Relaxed structures: Ca3GeO

Biaxial strain was applied to Ca3GeO in the (001) plane. Positive strain is tensile. The atoms and the rest of the lattice relaxed, so that the only stress is the imposed one.

Ca3GeO (Pm-3m), relaxed in r2SCAN (VASP):
{"group": "Pm-3m", "cell": {"a": 4.715}, "sites": [["Ca", "3c", 0, 0.5, 0.5], ["Ge", "1a", 0, 0, 0], ["O", "1b", 0.5, 0.5, 0.5]]}

Ca3GeO (Pm-3m), relaxed in WC (Quantum ESPRESSO):
{"group": "Pm-3m", "cell": {"a": 4.67}, "sites": [["Ca", "3c", 0, 0.5, 0.5], ["Ge", "1a", 0, 0, 0], ["O", "1b", 0.5, 0.5, 0.5]]}

Ca3GeO (Pm-3m), relaxed in SCAN (VASP):
{"group": "Pm-3m", "cell": {"a": 4.704}, "sites": [["Ca", "3c", 0, 0.5, 0.5], ["Ge", "1a", 0, 0, 0], ["O", "1b", 0.5, 0.5, 0.5]]}

Ca3GeO (Pm-3m), +1% biaxial strain in the (001) plane, relaxed in r2SCAN (VASP):
{"group": "P4/mmm", "cell": {"a": 4.763, "c": 4.698}, "sites": [["Ca", "1c", 0.5, 0.5, 0], ["Ca", "2e", 0, 0.5, 0.5], ["Ge", "1a", 0, 0, 0], ["O", "1d", 0.5, 0.5, 0.5]]}

Ca3GeO (Pm-3m), +1% biaxial strain in the (001) plane, relaxed in PBEsol (VASP):
{"group": "P4/mmm", "cell": {"a": 4.723, "c": 4.657}, "sites": [["Ca", "1c", 0.5, 0.5, 0], ["Ca", "2e", 0, 0.5, 0.5], ["Ge", "1a", 0, 0, 0], ["O", "1d", 0.5, 0.5, 0.5]]}

Ca3GeO (Pm-3m), +1% biaxial strain in the (001) plane, relaxed in WC (Quantum ESPRESSO):
{"group": "P4/mmm", "cell": {"a": 4.717, "c": 4.651}, "sites": [["Ca", "1c", 0.5, 0.5, 0], ["Ca", "2e", 0, 0.5, 0.5], ["Ge", "1a", 0, 0, 0], ["O", "1d", 0.5, 0.5, 0.5]]}

Ca3GeO (Pm-3m), +2% biaxial strain in the (001) plane, relaxed in r2SCAN (VASP):
{"group": "P4/mmm", "cell": {"a": 4.81, "c": 4.682}, "sites": [["Ca", "1c", 0.5, 0.5, 0], ["Ca", "2e", 0, 0.5, 0.5], ["Ge", "1a", 0, 0, 0], ["O", "1d", 0.5, 0.5, 0.5]]}

Ca3GeO (Pm-3m), +2% biaxial strain in the (001) plane, relaxed in PBEsol (VASP):
{"group": "P4/mmm", "cell": {"a": 4.77, "c": 4.639}, "sites": [["Ca", "1c", 0.5, 0.5, 0], ["Ca", "2e", 0, 0.5, 0.5], ["Ge", "1a", 0, 0, 0], ["O", "1d", 0.5, 0.5, 0.5]]}

Ca3GeO (Pm-3m), +2% biaxial strain in the (001) plane, relaxed in WC (Quantum ESPRESSO):
{"group": "P4/mmm", "cell": {"a": 4.764, "c": 4.633}, "sites": [["Ca", "1c", 0.5, 0.5, 0], ["Ca", "2e", 0, 0.5, 0.5], ["Ge", "1a", 0, 0, 0], ["O", "1d", 0.5, 0.5, 0.5]]}

Ca3GeO (Pm-3m), +3% biaxial strain in the (001) plane, relaxed in r2SCAN (VASP):
{"group": "P4/mmm", "cell": {"a": 4.857, "c": 4.664}, "sites": [["Ca", "1c", 0.5, 0.5, 0], ["Ca", "2e", 0, 0.5, 0.5], ["Ge", "1a", 0, 0, 0], ["O", "1d", 0.5, 0.5, 0.5]]}

Ca3GeO (Pm-3m), +3% biaxial strain in the (001) plane, relaxed in PBEsol (VASP):
{"group": "P4/mmm", "cell": {"a": 4.816, "c": 4.623}, "sites": [["Ca", "1c", 0.5, 0.5, 0], ["Ca", "2e", 0, 0.5, 0.5], ["Ge", "1a", 0, 0, 0], ["O", "1d", 0.5, 0.5, 0.5]]}

Ca3GeO (Pm-3m), +3% biaxial strain in the (001) plane, relaxed in WC (Quantum ESPRESSO):
{"group": "P4/mmm", "cell": {"a": 4.81, "c": 4.617}, "sites": [["Ca", "1c", 0.5, 0.5, 0], ["Ca", "2e", 0, 0.5, 0.5], ["Ge", "1a", 0, 0, 0], ["O", "1d", 0.5, 0.5, 0.5]]}

Ca3GeO (Pm-3m), +3% biaxial strain in the (001) plane, relaxed in SCAN (VASP):
{"group": "P4/mmm", "cell": {"a": 4.845, "c": 4.651}, "sites": [["Ca", "1c", 0.5, 0.5, 0], ["Ca", "2e", 0, 0.5, 0.5], ["Ge", "1a", 0, 0, 0], ["O", "1d", 0.5, 0.5, 0.5]]}

Ca3GeO (Pm-3m), +3% biaxial strain in the (001) plane, other dimensions held, relaxed in r2SCAN (VASP):
{"group": "P4/mmm", "cell": {"a": 4.857, "c": 4.715}, "sites": [["Ca", "1c", 0.5, 0.5, 0], ["Ca", "2e", 0, 0.5, 0.5], ["Ge", "1a", 0, 0, 0], ["O", "1d", 0.5, 0.5, 0.5]]}

Ca3GeO (Pm-3m), +3% biaxial strain in the (001) plane, other dimensions held, relaxed in PBEsol (VASP):
{"group": "P4/mmm", "cell": {"a": 4.816, "c": 4.676}, "sites": [["Ca", "1c", 0.5, 0.5, 0], ["Ca", "2e", 0, 0.5, 0.5], ["Ge", "1a", 0, 0, 0], ["O", "1d", 0.5, 0.5, 0.5]]}

Ca3GeO (Pm-3m), +3% biaxial strain in the (001) plane, other dimensions held, relaxed in WC (Quantum ESPRESSO):
{"group": "P4/mmm", "cell": {"a": 4.81, "c": 4.67}, "sites": [["Ca", "1c", 0.5, 0.5, 0], ["Ca", "2e", 0, 0.5, 0.5], ["Ge", "1a", 0, 0, 0], ["O", "1d", 0.5, 0.5, 0.5]]}
